Relaxed structures: MgLa2Zn

Films of MgLa2Zn with (110) faces were cut to different thicknesses. Each has the bulk's composition, and bare surfaces. The in-plane lattice was held at the bulk's, and all atoms relaxed.

MgLa2Zn (Fm-3m), relaxed in r2SCAN:
{"group": "Fm-3m", "cell": {"a": 7.716}, "sites": [["La", "8c", 0.25, 0.25, 0.25], ["Mg", "4a", 0, 0, 0], ["Zn", "4b", 0, 0, 0.5]]}

MgLa2Zn (Fm-3m), relaxed in r2SCAN+D3(BJ)-ATM:
{"group": "Fm-3m", "cell": {"a": 7.667}, "sites": [["La", "8c", 0.25, 0.25, 0.25], ["Mg", "4a", 0, 0, 0], ["Zn", "4b", 0, 0, 0.5]]}

The (110) surface of MgLa2Zn (Fm-3m), 5.4 Å film, relaxed in r2SCAN:
8
Lattice="5.4558 0 0 0 7.7156 0 0 0 15.6803" pbc="T T F"
La 0 1.819 6.45
Mg 2.728 3.858 6.399
La 0 5.897 6.45
Zn 2.728 0 7.015
Zn 0 3.858 8.665
La 2.728 2.039 9.231
La 2.728 5.677 9.231
Mg 0 0 9.281

The (110) surface of MgLa2Zn (Fm-3m), 5.4 Å film, relaxed in PBEsol:
8
Lattice="5.3606 0 0 0 7.5811 0 0 0 15.6803" pbc="T T F"
La 0 1.761 6.449
Mg 2.68 3.791 6.439
La 0 5.82 6.449
Zn 2.68 0 7.022
Zn 0 3.791 8.659
Mg 0 0 9.241
La 2.68 2.03 9.231
La 2.68 5.552 9.231

The (110) surface of MgLa2Zn (Fm-3m), 5.4 Å film, relaxed in r2SCAN+D3(BJ)-ATM:
8
Lattice="5.4214 0 0 0 7.667 0 0 0 15.6803" pbc="T T F"
La 0 1.798 6.4
La 0 5.869 6.4
Mg 2.711 3.833 6.451
Zn 2.711 0 7.062
Zn 0 3.833 8.618
Mg 0 0 9.229
La 2.711 2.036 9.28
La 2.711 5.631 9.28

The (110) surface of MgLa2Zn (Fm-3m), 8.0 Å film, relaxed in r2SCAN:
12
Lattice="5.4558 0 0 0 7.7156 0 0 0 18.3606" pbc="T T F"
Mg 2.728 3.858 6.212
La 0 1.925 6.568
La 0 5.791 6.568
Zn 2.728 0 6.847
Mg 0 0 9.18
La 2.728 2.055 9.18
Zn 0 3.858 9.18
La 2.728 5.661 9.18
Zn 2.728 0 11.514
La 0 1.925 11.793
La 0 5.791 11.793
Mg 2.728 3.858 12.149

The (110) surface of MgLa2Zn (Fm-3m), 8.0 Å film, relaxed in PBEsol:
12
Lattice="5.3606 0 0 0 7.5811 0 0 0 18.3606" pbc="T T F"
Mg 2.68 3.791 6.247
La 0 1.884 6.601
La 0 5.697 6.601
Zn 2.68 0 6.87
Mg 0 0 9.18
La 2.68 2.025 9.18
Zn 0 3.791 9.18
La 2.68 5.556 9.18
Zn 2.68 0 11.491
La 0 1.884 11.76
La 0 5.697 11.76
Mg 2.68 3.791 12.113

The (110) surface of MgLa2Zn (Fm-3m), 8.0 Å film, relaxed in r2SCAN+D3(BJ)-ATM:
12
Lattice="5.4214 0 0 0 7.667 0 0 0 18.3606" pbc="T T F"
Mg 2.711 3.833 6.213
La 0 1.91 6.569
La 0 5.757 6.569
Zn 2.711 0 6.854
Mg 0 0 9.18
La 2.711 2.047 9.18
Zn 0 3.833 9.18
La 2.711 5.62 9.18
Zn 2.711 0 11.506
La 0 1.91 11.792
La 0 5.757 11.792
Mg 2.711 3.833 12.148

The (110) surface of MgLa2Zn (Fm-3m), 10.7 Å film, relaxed in r2SCAN:
16
Lattice="5.4558 0 0 0 7.7156 0 0 0 21.0409" pbc="T T F"
La 0 1.85 6.397
La 0 5.865 6.397
Mg 2.728 3.858 6.486
Zn 2.728 0 6.814
Zn 0 3.858 8.892
Mg 0 0 9.006
La 2.728 1.949 9.326
La 2.728 5.767 9.326
La 0 1.909 11.715
La 0 5.807 11.715
Mg 2.728 3.858 12.035
Zn 2.728 0 12.148
Zn 0 3.858 14.227
Mg 0 0 14.555
La 2.728 2.008 14.644
La 2.728 5.708 14.644

The (110) surface of MgLa2Zn (Fm-3m), 10.7 Å film, relaxed in PBEsol:
16
Lattice="5.3606 0 0 0 7.5811 0 0 0 21.0409" pbc="T T F"
La 0 1.812 6.46
La 0 5.77 6.46
Mg 2.68 3.791 6.553
Zn 2.68 0 6.856
Zn 0 3.791 8.931
Mg 0 0 9.048
La 2.68 1.911 9.339
La 2.68 5.67 9.339
La 0 1.88 11.702
La 0 5.701 11.702
Mg 2.68 3.791 11.993
Zn 2.68 0 12.11
Zn 0 3.791 14.185
Mg 0 0 14.488
La 2.68 1.979 14.581
La 2.68 5.602 14.581

The (110) surface of MgLa2Zn (Fm-3m), 10.7 Å film, relaxed in r2SCAN+D3(BJ)-ATM:
16
Lattice="5.4214 0 0 0 7.667 0 0 0 21.0409" pbc="T T F"
La 0 1.826 6.351
La 0 5.841 6.351
Mg 2.711 3.833 6.567
Zn 2.711 0 6.838
Zn 0 3.833 8.83
Mg 0 0 8.957
La 2.711 1.927 9.384
La 2.711 5.74 9.384
La 0 1.906 11.657
La 0 5.761 11.657
Mg 2.711 3.833 12.084
Zn 2.711 0 12.211
Zn 0 3.833 14.203
Mg 0 0 14.474
La 2.711 2.007 14.69
La 2.711 5.66 14.69

The (110) surface of MgLa2Zn (Fm-3m), 13.4 Å film, relaxed in r2SCAN:
20
Lattice="5.4558 0 0 0 7.7156 0 0 0 23.7212" pbc="T T F"
Mg 2.728 3.858 6.195
La 0 1.891 6.532
La 0 5.825 6.532
Zn 2.728 0 6.747
La 2.728 1.993 9.138
Zn 0 3.858 9.078
La 2.728 5.722 9.138
Mg 0 0 9.173
Zn 2.728 0 11.861
La 0 1.967 11.861
Mg 2.728 3.858 11.861
La 0 5.749 11.861
Mg 0 0 14.548
La 2.728 1.993 14.583
Zn 0 3.858 14.643
La 2.728 5.722 14.583
Zn 2.728 0 16.974
La 0 1.891 17.189
La 0 5.825 17.189
Mg 2.728 3.858 17.526

The (110) surface of MgLa2Zn (Fm-3m), 13.4 Å film, relaxed in PBEsol:
20
Lattice="5.3606 0 0 0 7.5811 0 0 0 23.7212" pbc="T T F"
Mg 2.68 3.791 6.336
La 0 1.842 6.589
La 0 5.739 6.589
Zn 2.68 0 6.821
Zn 0 3.791 9.092
Mg 0 0 9.219
La 2.68 1.949 9.208
La 2.68 5.633 9.208
Zn 2.68 0 11.861
La 0 1.933 11.861
Mg 2.68 3.791 11.861
La 0 5.648 11.861
Mg 0 0 14.502
La 2.68 1.949 14.514
La 2.68 5.633 14.514
Zn 0 3.791 14.63
Zn 2.68 0 16.901
La 0 1.842 17.132
La 0 5.739 17.132
Mg 2.68 3.791 17.385

The (110) surface of MgLa2Zn (Fm-3m), 13.4 Å film, relaxed in r2SCAN+D3(BJ)-ATM:
20
Lattice="5.4214 0 0 0 7.667 0 0 0 23.7212" pbc="T T F"
Mg 2.711 3.833 6.228
La 0 1.872 6.541
La 0 5.795 6.541
Zn 2.711 0 6.773
Zn 0 3.833 9.084
Mg 0 0 9.183
La 2.711 1.982 9.161
La 2.711 5.685 9.161
Zn 2.711 0 11.861
La 0 1.955 11.861
Mg 2.711 3.833 11.861
La 0 5.712 11.861
Mg 0 0 14.538
La 2.711 1.982 14.56
Zn 0 3.833 14.637
La 2.711 5.685 14.56
Zn 2.711 0 16.949
La 0 1.872 17.18
La 0 5.795 17.18
Mg 2.711 3.833 17.493
